Crystal record: Ti3Co3PbSi2 (P-62m)

Ti3Co3PbSi2 was derived from Ti3Co3GeSi2 (P-62m; itself made from TiCoSi by substitution) by replacing Ge by Pb.

Structure relaxed by r2SCAN in the program VASP. Relaxed separately: PBEsol (GPAW), the machine-learned potential MACE-MPA-0 and optB86b-vdW (VASP).

Computing times, on virtual CPUs of a shared Intel Xeon server
Method | k-points | One run
r2SCAN (VASP) | 6×6×8 | not given
r2SCAN (GPAW) | 6×6×8 | 8.9 min on 8 CPUs
PBEsol (GPAW) | 6×6×8 | 2 min on 2 CPUs
optB86b-vdW (VASP) | 6×6×8 | not given
SCAN (VASP) | 6×6×8 | not given
MACE-MPA-0 | n/a | under 1 s on 1 CPU
One run is the wall time to compute the 9-atom cell from scratch, at fixed geometry with those k-points, plus any analysis of its bands, orbitals and charges, which differs between methods.

The properties listed below are for a state with no moment on Co. The density of states is a broadened average over interpolated bands, and can be 20% or more from the value at the Fermi level itself.

Formation energy (eV/atom): r2SCAN gives −0.424, PBEsol gives −0.527, MACE-MPA-0 gives −0.476, optB86b-vdW gives −0.477
Volume per atom (Å³): r2SCAN gives 14.34, PBEsol gives 14.09, MACE-MPA-0 gives 14.81, optB86b-vdW gives 14.30
Bulk modulus (GPa): MACE-MPA-0 gives 133
Density of states at E_F (states/eV per atom): r2SCAN gives 0.72, PBEsol gives 0.76, optB86b-vdW gives 0.77

It has no band gap in r2SCAN, and the states at the Fermi level are mainly Co d and Ti d.

At 0 K, MACE-MPA-0 finds no imaginary vibration in a supercell of 72 atoms.

The crystal is hexagonal (P-62m). Its primitive cell in POSCAR format:
Ti3Co3PbSi2
1.0
6.1681 0 0
-3.0841 5.3418 0
0 0 3.9158
Si Ti Co Pb
2 3 3 1
Direct
0.6667 0.3333 0
0.3333 0.6667 0
0.5298 0.5298 0.5
0.4702 0 0.5
0 0.4702 0.5
0.726 0 0
0.274 0.274 0
0 0.726 0
0 0 0.5